Relaxed structures: InGaAl2N4

The amount of Zn in InGaAl2N4 was varied, by putting it in place of one Al atom in cells of 32 and 16 atoms. In each cell the atoms and the lattice relaxed.

Zn substituting for Al in InGaAl2N4 (P-42m), 12.5% Zn, relaxed in PBEsol (VASP):
{"group": "I222", "cell": {"a": 9.099, "b": 9.112, "c": 9.205}, "sites": [["Al", "2a", 0, 0, 0], ["Al", "2c", 0, 0, 0.5], ["Al", "2d", 0, 0.5, 0], ["Al", "8k", 0.0001, 0.2488, 0.2476], ["Ga", "8k", 0.2492, 0.0001, 0.2522], ["In", "8k", 0.2478, 0.2521, 0.4994], ["N", "8k", 0.1111, 0.1187, 0.369], ["N", "8k", 0.1133, 0.3814, 0.1306], ["N", "8k", 0.1133, 0.1165, 0.869], ["N", "8k", 0.1184, 0.3767, 0.6419], ["Zn", "2b", 0, 0.5, 0.5]]}
